Computed properties of CsLi2TaS4 (I-42m)

CsLi2TaS4 was modelled from CsNa2TaS4 (I-42m) by replacing Na by Li.

The geometry is from HSE06 (our DFT code, 420 eV cutoff) under symmetry constraints. Single-point runs followed with PBEsol+SOC (VASP). Values from r2SCAN (our DFT code) follow a separate relaxation.

Computing times, on virtual CPUs of a shared AMD EPYC server
Method | k-points | One run
HSE06 (our DFT code) | 5×5×5 | 58 s on 2 CPUs
r2SCAN (our DFT code) | 5×5×5 | 29 s on 1 CPU
PBEsol+SOC (VASP) | 5×5×5 | not given
Hartree-Fock (our DFT code) | 3×3×3 | 74 s on 1 CPU
HSE06+BSE (VASP) | 5×5×5 | not given
One run is the wall time to compute the 8-atom cell from scratch, at fixed geometry with those k-points, plus any analysis of its bands, orbitals and charges, which differs between methods. Semilocal runs correct the energies, forces and stresses of Hartree-Fock (our DFT code) for a coarse k-mesh, and a single run's time leaves them out. The time of a method with +BSE in its name includes its semilocal bands and screening, but not the run whose gap it borrows.

The formation energy's elemental references include the S8 molecule.

Property | Method and value
Band gap (eV) | HSE06 gives 3.43, r2SCAN gives 2.79, PBEsol+SOC gives 2.37
Formation energy (eV/atom) | HSE06 gives −1.303, r2SCAN gives −1.397
Volume per atom (Å³) | HSE06 gives 26.49, r2SCAN gives 26.45
Harmonic-mean electron mass (m_e) | r2SCAN gives 1.409
Harmonic-mean hole mass (m_e) | r2SCAN gives 1.32

In HSE06 the gap is indirect. Hartree-Fock typically makes a semiconductor's gap 5.9 eV too wide. Hartree-Fock in our DFT code disagrees on the band gap, giving 9.84 eV. Excitons were added by the Bethe-Salpeter equation (HSE06+BSE, in VASP), on r2SCAN bands moved rigidly to the gap of HSE06. In tests, such excitons' binding energies lay 10 to 90% above those of published calculations. The ions are held still. In a polar crystal their screening weakens the real binding, at times severalfold if it is well under 1 eV. HSE06's gap is often 1 to 3 eV too narrow in a wide-gap crystal, and about 1 eV in a thin film, which puts the excitons too low by as much, and an index up to 15% too high. In HSE06+BSE, the lowest direct exciton's binding energy is 1.19 eV and the lowest bright exciton's energy is 2.31 eV. The binding energy counts from the smallest direct gap, and that exciton is bright.

At 0 K, HSE06 finds no imaginary vibration at the zone centre, though Hartree-Fock in our DFT code finds it unstable against strain.

data_CsLi2TaS4
_symmetry_space_group_name_H-M 'I-42m'
_symmetry_Int_Tables_number 121
_cell_length_a 6.859
_cell_length_b 6.859
_cell_length_c 9.008
_cell_angle_alpha 90
_cell_angle_beta 90
_cell_angle_gamma 90
loop_
_atom_site_label
_atom_site_fract_x
_atom_site_fract_y
_atom_site_fract_z
Li1 0 0.5 0.25
S1 0.1873 0.1873 0.3477
Cs1 0 0 0
Ta1 0 0 0.5

Cs has 8 S at 3.33 to 3.62 Å; Li has 4 S at 2.65 Å; Ta has 4 S at 2.28 Å.